Monoclinic AcLu3O6 from first principles

This crystal was modelled from Ac2O3 (P-3m1) by replacing 75% of the Ac by Lu in an ordered pattern.

The geometry is from PBEsol (590 eV cutoff) under symmetry constraints. Values from the hybrid HSE06 and r2SCAN follow a separate relaxation.

Computing times, on virtual CPUs of a shared AMD EPYC server
Method | k-points | One run
PBEsol | 7×7×7 | 4 min on 1 CPU
r2SCAN | 7×7×7 | 2.6 min on 1 CPU
HSE06 | 4×4×4 | 4.8 min on 2 CPUs
One run is the wall time to compute the 10-atom cell from scratch, at fixed geometry with those k-points, plus any analysis of its bands, orbitals and charges, which differs between methods. Semilocal runs correct the energies, forces and stresses of HSE06 for a coarse k-mesh, and a single run's time leaves them out.

Spin-orbit coupling is left out of the properties listed below, though the crystal holds Ac. The HSE06 k-mesh is coarse, which can put its gap about 0.05 eV off.

Property | PBEsol | HSE06 | r2SCAN
Band gap (eV) | 3.21 | 4.81 | 3.73
Formation energy (eV/atom) | −3.460 | −3.515 | −3.699
Volume per atom (Å³) | 13.95 | 14.27 | 14.20
Mean static permittivity | 20.9 | n/a | 19.9
Bulk modulus (GPa) | 143 | 141 | 145
Harmonic-mean electron mass (m_e) | n/a | 0.526 | n/a
Harmonic-mean hole mass (m_e) | n/a | 1.15 | n/a
Long-wavelength refractive index | 2.16 | n/a | 2.06
Shear modulus (GPa) | 49 | 46 | 49

In PBEsol the gap is direct in this ordered cell; the valence edge is mainly O p.

At 0 K, PBEsol finds no imaginary vibration at the zone centre. Its PBEsol energy of mixing from Ac2O3 and Lu2O3 in the P-3m1 structure is +38 meV/atom.

The crystal is monoclinic, Cm (No. 8), with a = 13.429 Å, b = 3.507 Å, c = 6.649 Å, β = 117.0°. Its sites are O 2a (0.0079, 0, 0.042), 2a (0.4974, 0, 0.427), 2a (0.3176, 0, 0.692), 2a (0.8127, 0, 0.121), 2a (0.6850, 0, 0.350), 2a (0.1257, 0, 0.797); Lu 2a (0.1306, 0, 0.469), 2a (0.6365, 0, 0.996), 2a (0.3942, 0, 0.056); Ac 2a (0.8926, 0, 0.549). Ac has 8 O at 2.42 to 2.92 Å.